Trigonal Ni3AgCu4In4 from first principles

The starting structure is that of Cu2In (P6_3/mmc), with 3/8 of the Cu replaced by Ni and 1/8 of the Cu replaced by Ag in one ordered arrangement.

Method
PBEsol: plane-wave DFT (VASP), gave the structure
PET-OMat-S: machine-learned potential, relaxed for itself

Computing times, on virtual CPUs of a shared Intel Xeon server
Method | k-points | One run
PBEsol (VASP) | 9×9×3 | 2.5 min on 4 CPUs
r2SCAN (VASP) | 9×9×3 | 8.2 min on 4 CPUs
r2SCAN-L (VASP) | 9×9×3 | 8.1 min on 4 CPUs
PET-OMat-S | n/a | under 1 s on 1 CPU
One run is the wall time to compute the 12-atom cell from scratch, at fixed geometry with those k-points, plus any analysis of its bands, orbitals and charges, which differs between methods.

A machine-learned potential finds that this structure, once disturbed, distorts and gains at least 9 meV per atom. The properties listed below are for a state with no moment on Ni. The density of states is a broadened average over interpolated bands, and can be 20% or more from the value at the Fermi level itself.

Properties
Method | Formation energy (eV/atom) | Volume per atom (Å³) | Density of states within 0.4 eV of E_F (states/eV per atom)
PBEsol | 0.025 | 14.63 | 0.45
PET-OMat-S | 0.041 | 15.25 | n/a

It has no band gap in PBEsol.

Stability
At 0 K, PET-OMat-S finds almost no stiffness against one strain. In PBEsol it is unstable against its elements.

Structure
The crystal is trigonal, P3m1 (No. 156), with a = 4.290 Å, c = 11.017 Å. Its sites are Ni 1c (2/3, 1/3, 0.3377), 1b (1/3, 2/3, 0.4855), 1b (1/3, 2/3, 0.7740); Cu 1b (1/3, 2/3, 0.0091), 1b (1/3, 2/3, 0.2511), 1a (0, 0, 0.1630), 1c (2/3, 1/3, 0.8206); Ag 1a (0, 0, 0.6696); In 1a (0, 0, 0.3975), 1c (2/3, 1/3, 0.1036), 1a (0, 0, 0.9120), 1c (2/3, 1/3, 0.5764).